Orthorhombic Ag8Au2Sn2BiSb3 from first principles

Ag8Au2Sn2BiSb3 was derived from Ag4InSnSb2 (P-4m2; itself made from Ag3In by substitution) by replacing In by Au, then replacing 25% of the Sb by Bi in an ordered pattern.

The geometry is from r2SCAN (VASP, 450 eV cutoff) under symmetry constraints. Values from PBEsol (VASP) and the machine-learned potential PET-MAD-S 1.6 follow a separate relaxation.

Computing times, on virtual CPUs of a shared Intel Xeon server
Method | k-points | One run
r2SCAN (VASP) | 6×6×6 | 3.6 min on 12 CPUs
PBEsol (VASP) | 6×6×6 | 2.9 min on 8 CPUs
rMS-RPBEl (VASP) | 6×6×6 | 3.5 min on 8 CPUs
PET-MAD-S 1.6 | n/a | under 1 s on 1 CPU
One run is the wall time to compute the 16-atom cell from scratch, at fixed geometry with those k-points, plus any analysis of its bands, orbitals and charges, which differs between methods.

The density of states is a broadened average over interpolated bands, and can be 20% or more from the value at the Fermi level itself. The k-mesh alone can make changes of about 3% in the density of states, so its trend here is hardly resolved.

Formation energy (eV/atom): r2SCAN gives 0.114, PBEsol gives 0.048, PET-MAD-S 1.6 gives 0.119
Volume per atom (Å³): r2SCAN gives 20.96, PBEsol gives 20.15, PET-MAD-S 1.6 gives 20.96
Density of states within 0.4 eV of E_F (states/eV per atom): r2SCAN gives 0.33, PBEsol gives 0.34

It has no band gap in r2SCAN.

At 0 K, PET-MAD-S 1.6 finds almost no stiffness against one strain. In r2SCAN it is unstable against its elements.

The crystal is orthorhombic (Fmm2). Its primitive cell in extended XYZ format, in Å:
16
Lattice="-4.3367 4.3092 0 -4.3367 -4.3092 0 4.3367 0 8.9728" pbc="T T T"
Ag -4.337 -2.155 2.227
Ag -4.337 2.155 2.227
Ag -2.168 2.155 8.935
Ag -2.168 -2.155 8.935
Ag -2.168 -2.183 4.519
Ag -2.168 2.183 4.519
Ag 2.168 0 6.679
Ag -2.168 0 6.824
Au 4.3 0 8.947
Au 0.036 0 8.947
Sn -0.073 0 4.512
Sn -4.264 0 4.512
Bi -6.505 0 2.082
Sb -2.168 0 1.938
Sb 0 2.155 6.963
Sb 0 -2.155 6.963